Relaxed structures: In5GaAs3Sb3

One point defect at a time was put into In5GaAs3Sb3: In vacancy (site 1 of 5); In vacancy (site 5 of 5). The perfect cell has 36 atoms. Its lattice was held, and the atoms relaxed.

A neutral In vacancy (site 1 of 5) in In5GaAs3Sb3 (P3m1), 36-atom cell, relaxed in r2SCAN:
{"group": "P31m", "cell": {"a": 7.677, "c": 21.767}, "sites": [["As", "1a", 0, 0, 0.6627], ["As", "2b", "1/3", "2/3", 0.6618], ["As", "3c", 0, 0.3336, 0.5164], ["As", "3c", 0, 0.6646, 0.8237], ["Ga", "1a", 0, 0, 0.5487], ["Ga", "2b", "1/3", "2/3", 0.5483], ["In", "2b", "1/3", "2/3", 0.0315], ["In", "3c", 0, 0.3309, 0.8642], ["In", "3c", 0, 0.3331, 0.3944], ["In", "3c", 0, 0.6654, 0.7015], ["In", "3c", 0, 0.6843, 0.2112], ["Sb", "1a", 0, 0, 0.1456], ["Sb", "2b", "1/3", "2/3", 0.1639], ["Sb", "3c", 0, 0.2742, 0.9947], ["Sb", "3c", 0, 0.6674, 0.342]]}

A neutral In vacancy (site 1 of 5) in In5GaAs3Sb3 (P3m1), 36-atom cell, relaxed in PBEsol:
{"group": "P31m", "cell": {"a": 7.641, "c": 21.668}, "sites": [["As", "1a", 0, 0, 0.6633], ["As", "2b", "1/3", "2/3", 0.6624], ["As", "3c", 0, 0.334, 0.516], ["As", "3c", 0, 0.664, 0.8256], ["Ga", "1a", 0, 0, 0.5484], ["Ga", "2b", "1/3", "2/3", 0.5481], ["In", "2b", "1/3", "2/3", 0.0309], ["In", "3c", 0, 0.3298, 0.8666], ["In", "3c", 0, 0.3334, 0.3935], ["In", "3c", 0, 0.6652, 0.7028], ["In", "3c", 0, 0.6885, 0.2089], ["Sb", "1a", 0, 0, 0.1383], ["Sb", "2b", "1/3", "2/3", 0.1631], ["Sb", "3c", 0, 0.2676, 0.9976], ["Sb", "3c", 0, 0.6683, 0.3402]]}

A neutral In vacancy (site 5 of 5) in In5GaAs3Sb3 (P3m1), 36-atom cell, relaxed in r2SCAN:
{"group": "P31m", "cell": {"a": 7.677, "c": 21.767}, "sites": [["As", "1a", 0, 0, 0.5197], ["As", "2b", "1/3", "2/3", 0.5199], ["As", "3c", 0, 0.3266, 0.8255], ["As", "3c", 0, 0.6646, 0.6648], ["Ga", "3c", 0, 0.6664, 0.5509], ["In", "1a", 0, 0, 0.3974], ["In", "2b", "1/3", "2/3", 0.3981], ["In", "2b", "1/3", "2/3", 0.8707], ["In", "3c", 0, 0.3289, 0.2171], ["In", "3c", 0, 0.3298, 0.7026], ["In", "3c", 0, 0.7438, 0.0337], ["Sb", "1a", 0, 0, 0.8761], ["Sb", "2b", "1/3", "2/3", 0.0004], ["Sb", "3c", 0, 0.3344, 0.3472], ["Sb", "3c", 0, 0.6658, 0.1652]]}

A neutral In vacancy (site 5 of 5) in In5GaAs3Sb3 (P3m1), 36-atom cell, relaxed in PBEsol:
{"group": "P31m", "cell": {"a": 7.641, "c": 21.668}, "sites": [["As", "1a", 0, 0, 0.5201], ["As", "2b", "1/3", "2/3", 0.5203], ["As", "3c", 0, 0.3265, 0.8276], ["As", "3c", 0, 0.6641, 0.6658], ["Ga", "3c", 0, 0.6664, 0.5513], ["In", "1a", 0, 0, 0.3974], ["In", "2b", "1/3", "2/3", 0.3983], ["In", "2b", "1/3", "2/3", 0.8722], ["In", "3c", 0, 0.3284, 0.2157], ["In", "3c", 0, 0.3292, 0.7043], ["In", "3c", 0, 0.7493, 0.0299], ["Sb", "1a", 0, 0, 0.8804], ["Sb", "2b", "1/3", "2/3", 0.002], ["Sb", "3c", 0, 0.3346, 0.3461], ["Sb", "3c", 0, 0.6657, 0.1622]]}
